Orthorhombic Hg3NiF8 from first principles

The starting structure is that of Na3TiF8 (Cmcm), with Ti replaced by Ni, and Na replaced by Hg.

Method
VASP relaxed the atoms and the lattice in PBE+U, with PBE PAW potentials (F, Ni_pv, Hg), a 520 eV cutoff, Gaussian smearing of 0.05 eV, U = 6.2 eV on Ni d and 4×4×3 k-points along the computed cell's own vectors. r2SCAN was run once at that geometry, with no U, from the same starting spins. The spins are collinear and spin–orbit coupling is left out, so no moment has an orbital part. An atom's moment is the part within a sphere round it, so the atoms' moments needn't add up to the cell's. In a test, such moments on V to Ni lay typically 0.2 to 0.4 μB from measured ordered moments. In a test, a search of spin orders like the one below ended with antiparallel spins for three in four known antiferromagnets, and with parallel ones for seven in eight ferromagnets.

Computing times, on virtual CPUs of a shared server
Method | k-points | Work | Runs | Total CPU time
PBE+U (VASP) | 4×4×3 | 1 cell of 24 atoms, relaxed | 4 | 5.4 h
r2SCAN (VASP) | 4×4×3 | 1 cell of 24 atoms, fixed geometry | 1 | 2.4 h
A total includes any relaxation, mostly from another method's geometry, and further runs for band edges, spin states, other properties or references, whose cells and meshes can differ.

The PBE+U formation energy is against the pure elements, each relaxed by the same method but with no U on Ni. It includes the fitted corrections of Wang et al. (2021) that the Materials Project uses: −0.462 eV for each F and −2.541 eV for each Ni. In a test on known compounds, such values lay typically 0.05 eV per atom from measured enthalpies, and over 0.18 in one case of ten. It doesn't show whether the crystal is stable against other compounds.

Structure
The crystal is orthorhombic (Cmcm). Its 24-atom cell in JSON:
{"lattice_angstrom": [[3.6123, -7.2096, 0.0], [3.6123, 7.2096, 0.0], [0.0, 0.0, 7.2574]], "species": ["F", "F", "F", "F", "F", "F", "F", "F", "F", "F", "F", "F", "F", "F", "F", "F", "Ni", "Ni", "Hg", "Hg", "Hg", "Hg", "Hg", "Hg"], "fractional": [[0.2548, 0.3256, 0.25], [0.3256, 0.2548, 0.75], [0.7452, 0.6744, 0.75], [0.6744, 0.7452, 0.25], [0.0586, 0.4978, 0.25], [0.4978, 0.0586, 0.75], [0.9414, 0.5022, 0.75], [0.5022, 0.9414, 0.25], [0.364, 0.636, 0.5315], [0.636, 0.364, 0.4685], [0.364, 0.636, 0.9685], [0.636, 0.364, 0.0315], [0.1092, 0.8908, 0.447], [0.8908, 0.1092, 0.553], [0.1092, 0.8908, 0.053], [0.8908, 0.1092, 0.947], [0.3697, 0.6303, 0.25], [0.6303, 0.3697, 0.75], [0.8773, 0.1227, 0.25], [0.1227, 0.8773, 0.75], [0.8625, 0.617, 0.25], [0.617, 0.8625, 0.75], [0.1375, 0.383, 0.75], [0.383, 0.1375, 0.25]]}

Spin moments in μB, in the same order of atoms:
PBE+U: 0.02 −0.02 −0.02 0.02 0.02 −0.02 −0.02 0.02 0.02 −0.02 0.02 −0.02 0.00 0.00 0.00 0.00 1.84 −1.84 0.00 0.00 0.00 0.00 0.00 0.00
r2SCAN: 0.03 −0.03 −0.03 0.03 0.03 −0.03 −0.03 0.03 0.02 −0.02 0.02 −0.02 0.00 0.00 0.00 0.00 1.76 −1.76 0.00 0.00 0.00 0.00 0.00 0.00

Results
Net spin moment of the 24-atom cell: PBE+U gives 0.00 μB, r2SCAN gives 0.00 μB
Formation energy: PBE+U gives −1.842 eV/atom
Volume: PBE+U gives 15.75 Å³ per atom

In PBE+U the state given has antiparallel spins that cancel, and a gap at the computed k-points. Its spins started with sizes of 3 μB on Ni. The crystal was first relaxed from a start with parallel spins, and one other pattern of signs was then tried at that geometry. That lay 1 meV per atom of Ni below the first state, so it was relaxed in its turn and is the one given. The first had parallel spins, with a net moment of 4.00 μB for this cell. So small a difference leaves the true order open. The relaxation kept the symmetry of the atoms and their starting spins. Any distortions of under 0.02 Å were then averaged out.